Relaxed structures: TiPdGe2

Shear strain was applied to TiPdGe2 between [001] and [100]. The strain is the decrease of the right angle between them, in hundredths of a radian. Indices refer to the conventional cell of the ordered crystal (Pmn21). Only the atoms relaxed in the strained cells.

TiPdGe2 (Pmn21), +1.12% shear strain between [001] and [100], relaxed in PBEsol (VASP):
{"group": "Pc", "cell": {"a": 4.039, "b": 5.909, "c": 6.582, "beta": 127.21}, "sites": [["Ge", "2a", 0.1561, 0.3577, 0.1554], ["Ge", "2a", 0.3393, 0.166, 0.8402], ["Pd", "2a", 0.6592, 0.3751, 0.6594], ["Ti", "2a", 0.8454, 0.1139, 0.345]]}

TiPdGe2 (Pmn21), +2.25% shear strain between [001] and [100], relaxed in PBEsol (VASP):
{"group": "Pc", "cell": {"a": 4.039, "b": 5.909, "c": 6.546, "beta": 126.8}, "sites": [["Ge", "2a", 0.1569, 0.3573, 0.1555], ["Ge", "2a", 0.3385, 0.1663, 0.8402], ["Pd", "2a", 0.6588, 0.3754, 0.6593], ["Ti", "2a", 0.8458, 0.1137, 0.3451]]}

TiPdGe2 (Pmn21), +3.38% shear strain between [001] and [100], relaxed in PBEsol (VASP):
{"group": "Pc", "cell": {"a": 4.039, "b": 5.909, "c": 6.51, "beta": 126.39}, "sites": [["Ge", "2a", 0.1576, 0.3569, 0.1555], ["Ge", "2a", 0.3377, 0.1665, 0.8402], ["Pd", "2a", 0.6585, 0.3757, 0.6591], ["Ti", "2a", 0.8463, 0.1134, 0.3452]]}
